Relaxed structures: LaIrSb

One point defect at a time was put into LaIrSb: Sb vacancy; Ir vacancy (next to 6 La and 3 Sb); Sb-on-Ir antisite (next to 6 La and 3 Sb). The perfect cell has 27 atoms. Its lattice was held, and the atoms relaxed.

LaIrSb (P31m), relaxed in r2SCAN:
{"group": "P31m", "cell": {"a": 7.543, "c": 4.234}, "sites": [["Ir", "1a", 0, 0, 0.0002], ["Ir", "2b", "1/3", "2/3", 0.4997], ["La", "3c", 0, 0.5933, 0], ["Sb", "3c", 0, 0.2608, 0.5001]]}

LaIrSb (P31m), relaxed in PBEsol:
{"group": "P31m", "cell": {"a": 7.473, "c": 4.177}, "sites": [["Ir", "1a", 0, 0, 0.0002], ["Ir", "2b", "1/3", "2/3", 0.4997], ["La", "3c", 0, 0.5909, 0], ["Sb", "3c", 0, 0.2583, 0.5001]]}

A neutral Sb vacancy in LaIrSb (P31m), 27-atom cell, relaxed in r2SCAN:
26
Lattice="3.7716 6.5325 -4.2342 3.7716 -6.5325 -4.2342 -7.5431 0 -4.2342" pbc="T T T"
Sb 0.897 -1.699 -10.536
Sb 0.897 1.699 -10.536
La 3.139 0 -8.601
La -1.592 -2.676 -8.488
Ir -0.01 0 -8.478
La -1.592 2.676 -8.488
Ir 3.756 -2.247 -6.398
Sb 1.018 -1.669 -6.406
Sb 5.536 0 -6.418
Sb 1.018 1.669 -6.406
Ir 3.756 2.247 -6.398
Ir -0.249 -4.131 -6.307
Ir -3.783 -2.201 -6.336
Sb -1.992 0 -6.322
Ir -3.783 2.201 -6.336
Ir -0.249 4.131 -6.307
La 2.22 -3.9 -4.282
Ir 0.352 0 -4.289
La 2.22 3.9 -4.282
La -1.54 -2.544 -4.155
Ir -7.217 0 -4.173
La 3.144 0 -4.232
La -1.54 2.544 -4.155
La -4.373 0 -4.105
Sb 0.955 -1.622 -2.115
Sb 0.955 1.622 -2.115

A neutral Sb vacancy in LaIrSb (P31m), 27-atom cell, relaxed in PBEsol:
26
Lattice="3.7363 6.4714 -4.1774 3.7363 -6.4714 -4.1774 -7.4725 0 -4.1774" pbc="T T T"
Sb 0.892 -1.683 -10.389
Sb 0.892 1.683 -10.389
La 3.145 0 -8.486
La -1.584 -2.668 -8.367
Ir -0.03 0 -8.364
La -1.584 2.668 -8.367
Ir 3.738 -2.206 -6.313
Sb 1.008 -1.645 -6.327
Sb 5.529 0 -6.332
Sb 1.008 1.645 -6.327
Ir 3.738 2.206 -6.313
Ir -0.216 -4.118 -6.233
Ir -3.757 -2.156 -6.243
Sb -1.932 0 -6.232
Ir -3.757 2.156 -6.243
Ir -0.216 4.118 -6.233
La 2.191 -3.84 -4.222
Ir 0.298 0 -4.241
La 3.127 0 -4.177
La 2.191 3.84 -4.222
La -1.534 -2.537 -4.106
Ir -7.219 0 -4.107
La -4.322 0 -4.06
La -1.534 2.537 -4.106
Sb 0.929 -1.596 -2.084
Sb 0.929 1.596 -2.084

A neutral Ir vacancy (next to 6 La and 3 Sb) in LaIrSb (P31m), 27-atom cell, relaxed in r2SCAN:
{"group": "R3", "cell": {"a": 13.065, "c": 12.702}, "sites": [["Ir", "3a", 0, 0, 0.4871], ["Ir", "3a", 0, 0, 0.8439], ["Ir", "9b", 0.0006, 0.6636, 0.3331], ["Ir", "9b", 0.0012, 0.3281, 0.1668], ["La", "9b", 0.0607, 0.1965, 0.6668], ["La", "9b", 0.0628, 0.1993, 0.0007], ["La", "9b", 0.0645, 0.2019, 0.333], ["Sb", "9b", 0.1671, 0.7526, 0.8341], ["Sb", "9b", 0.1755, 0.7538, 0.5014], ["Sb", "9b", 0.1756, 0.7517, 0.1648]]}

A neutral Ir vacancy (next to 6 La and 3 Sb) in LaIrSb (P31m), 27-atom cell, relaxed in PBEsol:
{"group": "R3", "cell": {"a": 12.943, "c": 12.532}, "sites": [["Ir", "3a", 0, 0, 0.156], ["Ir", "3a", 0, 0, 0.509], ["Ir", "9b", 0.0007, 0.329, 0.8333], ["Ir", "9b", 0.0019, 0.6705, 0.3332], ["La", "9b", 0.0591, 0.1954, 0.3335], ["La", "9b", 0.0616, 0.1987, 0.6667], ["La", "9b", 0.0625, 0.2006, 0.0002], ["Sb", "9b", 0.1673, 0.7519, 0.5006], ["Sb", "9b", 0.1732, 0.7513, 0.8318], ["Sb", "9b", 0.1736, 0.7534, 0.1679]]}

A neutral Sb-on-Ir antisite (next to 6 La and 3 Sb) in LaIrSb (P31m), 27-atom cell, relaxed in r2SCAN:
{"group": "R3", "cell": {"a": 13.065, "c": 12.702}, "sites": [["Ir", "3a", 0, 0, 0.51], ["Ir", "3a", 0, 0, 0.8189], ["Ir", "9b", 0.0188, 0.3486, 0.8308], ["Ir", "9b", 0.0213, 0.6447, 0.0063], ["La", "9b", 0.051, 0.1978, 0.345], ["La", "9b", 0.0749, 0.2027, 0.9954], ["La", "9b", 0.0766, 0.2079, 0.6585], ["Sb", "3a", 0, 0, 0.1707], ["Sb", "9b", 0.1534, 0.7496, 0.83], ["Sb", "9b", 0.1732, 0.7571, 0.1738], ["Sb", "9b", 0.1954, 0.7647, 0.4937]]}

A neutral Sb-on-Ir antisite (next to 6 La and 3 Sb) in LaIrSb (P31m), 27-atom cell, relaxed in PBEsol:
{"group": "R3", "cell": {"a": 12.943, "c": 12.532}, "sites": [["Ir", "3a", 0, 0, 0.1643], ["Ir", "3a", 0, 0, 0.5036], ["Ir", "9b", 0.0005, 0.3296, 0.8345], ["Ir", "9b", 0.0107, 0.6717, 0.9986], ["La", "9b", 0.0601, 0.1936, 0.3306], ["La", "9b", 0.0629, 0.2056, 0.0064], ["La", "9b", 0.0657, 0.202, 0.6642], ["Sb", "3a", 0, 0, 0.8375], ["Sb", "9b", 0.1596, 0.7561, 0.4972], ["Sb", "9b", 0.1728, 0.7524, 0.8318], ["Sb", "9b", 0.1776, 0.7539, 0.1682]]}
